Relaxed structures: MgY4Ga3

In MgY4Ga3, one Mg atom in 4 was replaced by Zn, Ag or Cd. All runs used one cell of 32 atoms, in which the atoms and the lattice relaxed.

MgY4Ga3 (P4/mmm), relaxed in HSE06:
{"group": "P4/mmm", "cell": {"a": 5.104, "c": 7.232}, "sites": [["Ga", "1b", 0, 0, 0.5], ["Ga", "1c", 0.5, 0.5, 0], ["Ga", "1d", 0.5, 0.5, 0.5], ["Mg", "1a", 0, 0, 0], ["Y", "4i", 0, 0.5, 0.2565]]}

Zn substituting for Mg in MgY4Ga3 (P4/mmm), 1 in 4, relaxed in r2SCAN:
{"group": "I4/mmm", "cell": {"a": 10.178, "c": 14.383}, "sites": [["Ga", "4d", 0, 0.5, 0.25], ["Ga", "4e", 0, 0, 0.2546], ["Ga", "8f", 0.25, 0.25, 0.25], ["Ga", "8h", 0.2436, 0.2436, 0.5], ["Mg", "2b", 0, 0, 0.5], ["Mg", "4c", 0, 0.5, 0], ["Y", "16n", 0, 0.2428, 0.1249], ["Y", "16n", 0, 0.2528, 0.3695], ["Zn", "2a", 0, 0, 0]]}

Zn substituting for Mg in MgY4Ga3 (P4/mmm), 1 in 4, relaxed in PBEsol:
{"group": "I4/mmm", "cell": {"a": 10.047, "c": 14.252}, "sites": [["Ga", "4d", 0, 0.5, 0.25], ["Ga", "4e", 0, 0, 0.2544], ["Ga", "8f", 0.25, 0.25, 0.25], ["Ga", "8h", 0.2442, 0.2442, 0.5], ["Mg", "2b", 0, 0, 0.5], ["Mg", "4c", 0, 0.5, 0], ["Y", "16n", 0, 0.243, 0.1248], ["Y", "16n", 0, 0.2527, 0.3699], ["Zn", "2a", 0, 0, 0]]}

Zn substituting for Mg in MgY4Ga3 (P4/mmm), 1 in 4, relaxed in HSE06:
{"group": "I4/mmm", "cell": {"a": 10.185, "c": 14.393}, "sites": [["Ga", "4d", 0, 0.5, 0.25], ["Ga", "4e", 0, 0, 0.2538], ["Ga", "8f", 0.25, 0.25, 0.25], ["Ga", "8h", 0.2446, 0.2446, 0.5], ["Mg", "2b", 0, 0, 0.5], ["Mg", "4c", 0, 0.5, 0], ["Y", "16n", 0, 0.2439, 0.1251], ["Y", "16n", 0, 0.2523, 0.3702], ["Zn", "2a", 0, 0, 0]]}

Ag substituting for Mg in MgY4Ga3 (P4/mmm), 1 in 4, relaxed in r2SCAN:
{"group": "I4/mmm", "cell": {"a": 10.179, "c": 14.465}, "sites": [["Ag", "2a", 0, 0, 0], ["Ga", "4d", 0, 0.5, 0.25], ["Ga", "4e", 0, 0, 0.2536], ["Ga", "8f", 0.25, 0.25, 0.25], ["Ga", "8h", 0.2453, 0.2453, 0.5], ["Mg", "2b", 0, 0, 0.5], ["Mg", "4c", 0, 0.5, 0], ["Y", "16n", 0, 0.2444, 0.1264], ["Y", "16n", 0, 0.2526, 0.3699]]}

Ag substituting for Mg in MgY4Ga3 (P4/mmm), 1 in 4, relaxed in PBEsol:
{"group": "I4/mmm", "cell": {"a": 10.051, "c": 14.33}, "sites": [["Ag", "2a", 0, 0, 0], ["Ga", "4d", 0, 0.5, 0.25], ["Ga", "4e", 0, 0, 0.2536], ["Ga", "8f", 0.25, 0.25, 0.25], ["Ga", "8h", 0.2453, 0.2453, 0.5], ["Mg", "2b", 0, 0, 0.5], ["Mg", "4c", 0, 0.5, 0], ["Y", "16n", 0, 0.2446, 0.1264], ["Y", "16n", 0, 0.2525, 0.3701]]}

Ag substituting for Mg in MgY4Ga3 (P4/mmm), 1 in 4, relaxed in HSE06:
{"group": "I4/mmm", "cell": {"a": 10.188, "c": 14.476}, "sites": [["Ag", "2a", 0, 0, 0], ["Ga", "4d", 0, 0.5, 0.25], ["Ga", "4e", 0, 0, 0.2529], ["Ga", "8f", 0.25, 0.25, 0.25], ["Ga", "8h", 0.2462, 0.2462, 0.5], ["Mg", "2b", 0, 0, 0.5], ["Mg", "4c", 0, 0.5, 0], ["Y", "16n", 0, 0.2452, 0.1264], ["Y", "16n", 0, 0.2523, 0.3705]]}

Cd substituting for Mg in MgY4Ga3 (P4/mmm), 1 in 4, relaxed in r2SCAN:
{"group": "I4/mmm", "cell": {"a": 10.202, "c": 14.459}, "sites": [["Cd", "2a", 0, 0, 0], ["Ga", "4d", 0, 0.5, 0.25], ["Ga", "4e", 0, 0, 0.2528], ["Ga", "8f", 0.25, 0.25, 0.25], ["Ga", "8h", 0.2456, 0.2456, 0.5], ["Mg", "2b", 0, 0, 0.5], ["Mg", "4c", 0, 0.5, 0], ["Y", "16n", 0, 0.2477, 0.1278], ["Y", "16n", 0, 0.2513, 0.3705]]}

Cd substituting for Mg in MgY4Ga3 (P4/mmm), 1 in 4, relaxed in PBEsol:
{"group": "I4/mmm", "cell": {"a": 10.07, "c": 14.327}, "sites": [["Cd", "2a", 0, 0, 0], ["Ga", "4d", 0, 0.5, 0.25], ["Ga", "4e", 0, 0, 0.2526], ["Ga", "8f", 0.25, 0.25, 0.25], ["Ga", "8h", 0.246, 0.246, 0.5], ["Mg", "2b", 0, 0, 0.5], ["Mg", "4c", 0, 0.5, 0], ["Y", "16n", 0, 0.248, 0.1277], ["Y", "16n", 0, 0.2511, 0.3708]]}

Cd substituting for Mg in MgY4Ga3 (P4/mmm), 1 in 4, relaxed in HSE06:
{"group": "I4/mmm", "cell": {"a": 10.211, "c": 14.458}, "sites": [["Cd", "2a", 0, 0, 0], ["Ga", "4d", 0, 0.5, 0.25], ["Ga", "4e", 0, 0, 0.2523], ["Ga", "8f", 0.25, 0.25, 0.25], ["Ga", "8h", 0.2461, 0.2461, 0.5], ["Mg", "2b", 0, 0, 0.5], ["Mg", "4c", 0, 0.5, 0], ["Y", "16n", 0, 0.2483, 0.1277], ["Y", "16n", 0, 0.251, 0.371]]}
